Relaxed structures: SrTiO3

In SrTiO3, one Sr atom in 8 was replaced by Ba, La or Bi. All runs used one cell of 40 atoms, in which the atoms and the lattice relaxed.

Ba substituting for Sr in SrTiO3 (Pm-3m), 1 in 8, relaxed in r2SCAN (VASP):
{"group": "Pm-3m", "cell": {"a": 7.848}, "sites": [["Ba", "1a", 0, 0, 0], ["O", "12i", 0, 0.253, 0.253], ["O", "12j", 0.2511, 0.2511, 0.5], ["Sr", "1b", 0.5, 0.5, 0.5], ["Sr", "3c", 0, 0.5, 0.5], ["Sr", "3d", 0, 0, 0.5], ["Ti", "8g", 0.2512, 0.2512, 0.2512]]}

Ba substituting for Sr in SrTiO3 (Pm-3m), 1 in 8, relaxed in WC (SIESTA):
{"group": "Pm-3m", "cell": {"a": 7.819}, "sites": [["Ba", "1a", 0, 0, 0], ["O", "12i", 0, 0.253, 0.253], ["O", "12j", 0.2511, 0.2511, 0.5], ["Sr", "1b", 0.5, 0.5, 0.5], ["Sr", "3c", 0, 0.5, 0.5], ["Sr", "3d", 0, 0, 0.5], ["Ti", "8g", 0.2512, 0.2512, 0.2512]]}

La substituting for Sr in SrTiO3 (Pm-3m), 1 in 8, relaxed in r2SCAN (VASP):
{"group": "Pm-3m", "cell": {"a": 7.833}, "sites": [["La", "1a", 0, 0, 0], ["O", "12i", 0, 0.2459, 0.2459], ["O", "12j", 0.249, 0.249, 0.5], ["Sr", "1b", 0.5, 0.5, 0.5], ["Sr", "3c", 0, 0.5, 0.5], ["Sr", "3d", 0, 0, 0.5], ["Ti", "8g", 0.2505, 0.2505, 0.2505]]}

La substituting for Sr in SrTiO3 (Pm-3m), 1 in 8, relaxed in WC (SIESTA):
{"group": "Pm-3m", "cell": {"a": 7.803}, "sites": [["La", "1a", 0, 0, 0], ["O", "12i", 0, 0.246, 0.246], ["O", "12j", 0.249, 0.249, 0.5], ["Sr", "1b", 0.5, 0.5, 0.5], ["Sr", "3c", 0, 0.5, 0.5], ["Sr", "3d", 0, 0, 0.5], ["Ti", "8g", 0.2506, 0.2506, 0.2506]]}

Bi substituting for Sr in SrTiO3 (Pm-3m), 1 in 8, relaxed in PBEsol (VASP):
{"group": "Pm-3m", "cell": {"a": 7.793}, "sites": [["Bi", "1a", 0, 0, 0], ["O", "12i", 0, 0.2464, 0.2464], ["O", "12j", 0.249, 0.249, 0.5], ["Sr", "1b", 0.5, 0.5, 0.5], ["Sr", "3c", 0, 0.5, 0.5], ["Sr", "3d", 0, 0, 0.5], ["Ti", "8g", 0.2504, 0.2504, 0.2504]]}

Bi substituting for Sr in SrTiO3 (Pm-3m), 1 in 8, relaxed in WC (SIESTA):
{"group": "Pm-3m", "cell": {"a": 7.802}, "sites": [["Bi", "1a", 0, 0, 0], ["O", "12i", 0, 0.247, 0.247], ["O", "12j", 0.2492, 0.2492, 0.5], ["Sr", "1b", 0.5, 0.5, 0.5], ["Sr", "3c", 0, 0.5, 0.5], ["Sr", "3d", 0, 0, 0.5], ["Ti", "8g", 0.2506, 0.2506, 0.2506]]}
